Relaxed structures: Co2Pt2Ni3

Films of Co2Pt2Ni3 were cut with (001) or (101) faces. Each has the bulk's composition, and bare surfaces. Indices refer to the conventional cell of the ordered crystal (I4/mmm). The in-plane lattice was held at the bulk's, and all atoms relaxed.

Co2Pt2Ni3 (I4/mmm), spin-polarized, relaxed in PBEsol:
{"group": "I4/mmm", "cell": {"a": 2.615, "c": 24.376}, "sites": [["Co", "4e", 0, 0, 0.4338], ["Ni", "2a", 0, 0, 0], ["Ni", "4e", 0, 0, 0.1303], ["Pt", "4e", 0, 0, 0.2936]]}

The (001) surface of Co2Pt2Ni3 (I4/mmm), 12.2 Å film, spin-polarized, relaxed in r2SCAN:
7
Lattice="2.6448 0 0 0 2.6448 0 0 0 23.1002" pbc="T T F"
Pt 0 0 6.582
Ni 1.322 1.322 8.399
Co 0 0 9.939
Ni 1.322 1.322 11.55
Co 0 0 13.162
Ni 1.322 1.322 14.701
Pt 0 0 16.519

The (001) surface of Co2Pt2Ni3 (I4/mmm), 12.2 Å film, spin-polarized, relaxed in PBEsol:
7
Lattice="2.6148 0 0 0 2.6148 0 0 0 23.1002" pbc="T T F"
Pt 0 0 6.54
Ni 1.307 1.307 8.371
Co 0 0 9.935
Ni 1.307 1.307 11.55
Co 0 0 13.165
Ni 1.307 1.307 14.73
Pt 0 0 16.561

The (101) surface of Co2Pt2Ni3 (I4/mmm), 7.8 Å film, spin-polarized, relaxed in r2SCAN:
21
Lattice="12.2867 -0.0261 0 -0.2791 2.63 0 0 0 20.4437" pbc="T T F"
Pt 7.384 0.783 6.825
Co 10.77 1.143 6.773
Ni 3.342 0.355 7.481
Ni 0.401 0.043 7.723
Ni 9.105 2.296 8.003
Pt 5.237 1.885 8.141
Co 1.887 1.53 8.903
Co 10.974 1.164 9.093
Pt 7.554 0.801 9.473
Ni 3.781 0.401 9.849
Ni 0.547 0.058 10.222
Ni 9.321 2.319 10.595
Pt 5.548 1.918 10.971
Co 2.128 1.556 11.351
Co 11.214 1.19 11.54
Pt 7.865 0.834 12.303
Ni 3.997 0.424 12.44
Ni 0.693 0.073 12.721
Ni 9.76 2.365 12.962
Pt 5.718 1.936 13.619
Co 2.331 1.577 13.671

The (101) surface of Co2Pt2Ni3 (I4/mmm), 7.8 Å film, spin-polarized, relaxed in PBEsol:
21
Lattice="12.3274 -0.0068 0 -0.2759 2.6003 0 0 0 20.4437" pbc="T T F"
Co 10.781 1.144 6.799
Pt 7.402 0.785 6.873
Ni 3.355 0.356 7.462
Ni 0.364 0.039 7.735
Ni 9.137 2.284 8.043
Pt 5.247 1.871 8.148
Co 1.897 1.516 8.874
Co 11.016 1.169 9.106
Pt 7.58 0.804 9.509
Ni 3.769 0.4 9.865
Ni 0.549 0.058 10.222
Ni 9.38 2.31 10.578
Pt 5.57 1.906 10.935
Co 2.133 1.541 11.338
Co 11.252 1.194 11.57
Pt 7.903 0.839 12.296
Ni 4.013 0.426 12.4
Ni 0.734 0.078 12.709
Ni 9.795 2.354 12.981
Co 2.368 1.566 13.644
Pt 5.748 1.925 13.571
